AlGa2B3N6 (Cm)

This crystal was modelled from GaBN2 (R3m; itself made from BN by substitution) by replacing 33.3% of the Ga by Al in an ordered pattern.

Method
The geometry is from PBEsol (VASP, 520 eV cutoff) under symmetry constraints. Single-point runs followed with G0W0@PBE (VASP). Values from the machine-learned potential PET-OMat-S follow a separate relaxation.

Computing times, on virtual CPUs of a shared AMD EPYC server
Method | k-points | One run
PBEsol (VASP) | 6×6×5 | not given
mBJ (VASP) | 6×6×5 | not given
HSE06@PBE (GPAW) | 3×3×3 | 1.8 min on 2 CPUs
G0W0@PBE (VASP) | 3×3×2 | not given
PET-OMat-S | n/a | 1 s on 1 CPU
One run is the wall time to compute the 12-atom cell from scratch, at fixed geometry with those k-points, plus any analysis of its bands, orbitals and charges, which differs between methods.

The G0W0@PBE k-mesh misses a band edge, which was reached by a step of 0.52 eV along the PBEsol bands.

Structure
data_AlGa2B3N6
_symmetry_space_group_name_H-M 'Cm'
_symmetry_Int_Tables_number 8
_cell_length_a 4.966
_cell_length_b 8.6
_cell_length_c 5.017
_cell_angle_alpha 90
_cell_angle_beta 109.26
_cell_angle_gamma 90
loop_
_atom_site_label
_atom_site_fract_x
_atom_site_fract_y
_atom_site_fract_z
B1 0.506 0 0.5139
B2 0.004 0.166 0.5138
N1 0.1069 0.1627 0.8313
N2 0.6177 0 0.8315
N3 0.1354 0.3331 0.4068
N4 0.1331 0 0.3986
Al1 0.9996 0 0.9993
Ga1 0.0005 0.3332 0.0015

Properties
Property | PBEsol | G0W0@PBE | PET-OMat-S
Band gap (eV) | 2.88 | 4.28 | n/a
Formation energy (eV/atom) | −0.760 | n/a | −0.647
Volume per atom (Å³) | 8.43 | n/a | 8.64
Mean static permittivity | 10.6 | n/a | n/a
Bulk modulus (GPa) | 248 | n/a | 231

In PBEsol the gap is indirect; the valence edge is mainly N p; the conduction edge is mainly N s, B p and Ga p.

Stability
At 0 K, PBEsol finds no imaginary vibration at the zone centre.